Tetragonal Ba2SrInO from first principles

The starting structure is a calculated one from the Alexandria database (agm001614629).

How was it computed?
We optimised the atoms and lattice with plane-wave r2SCAN in our DFT code, keeping the symmetry. For comparison we relaxed it with PBEsol (our DFT code).

Computing times, on virtual CPUs of a shared AMD EPYC server
Method | k-points | One run
r2SCAN (our DFT code) | 7×7×8 | 42 s on 1 CPU
PBEsol (our DFT code) | 7×7×8 | 29 s on 1 CPU
MS2 (VASP) | 7×7×8 | not given
MS-PBEl (VASP) | 7×7×8 | not given
HSE06 (our DFT code) | 6×6×7 | 48 s on 4 CPUs
One run is the wall time to compute the 5-atom cell from scratch, at fixed geometry with those k-points, plus any analysis of its bands, orbitals and charges, which differs between methods.

The plasma energy is the unscreened one, from the bands' slopes on the Fermi surface, which was sampled on a fine grid of its own, and not on the k-mesh. It is not the plasmon's energy, which is shifted by transitions between bands. Among metals that have been measured, Drude fits to optical data mostly come within 10% of such values for simple and noble metals. They are up to about 40% lower for transition metals and their compounds, and lower still for strongly correlated ones. The mean over directions is a root mean square. The product ρλ of resistivity and mean free path follows from the Fermi surface alone, which was sampled on a fine grid of its own, and not on the k-mesh. It assumes one mean free path λ for all electrons, and gives neither ρ nor λ by itself. The smaller it is, the less resistivity a thin film's or wire's surfaces add. As a guide to real films it is rough: among metals that have been measured, fits to resistivity against thickness match it for some, and are larger for most, at times tenfold. The mean over directions is a harmonic one, and can be far from the value in any one direction: here the values in the basal plane and along c differ by a factor of up to 1.5.

Where are the atoms?
The crystal is tetragonal (P4/mmm). Its primitive cell in extended XYZ format, in Å:
5
Lattice="5.5718 0 0 0 5.5718 0 0 0 5.1062" pbc="T T T"
O 0 0 2.553
Sr 0 0 0
In 2.786 2.786 0
Ba 0 2.786 2.553
Ba 2.786 0 2.553

What does the calculation predict?
Method | Formation energy (eV/atom) | Volume per atom (Å³) | Drude plasma energy (mean over directions), in eV | Resistivity times mean free path, ρλ (mean over directions), in 10⁻¹⁶ Ω m²
r2SCAN | −1.412 | 31.70 | 2.81 | 23.5
PBEsol | −1.299 | 30.30 | 2.94 | 21.5

It has no band gap in r2SCAN. It has none in HSE06 either.

What is known of its stability?
At 0 K, PBEsol finds an imaginary vibration in a supercell of 40 atoms, which may only come from too few k-points.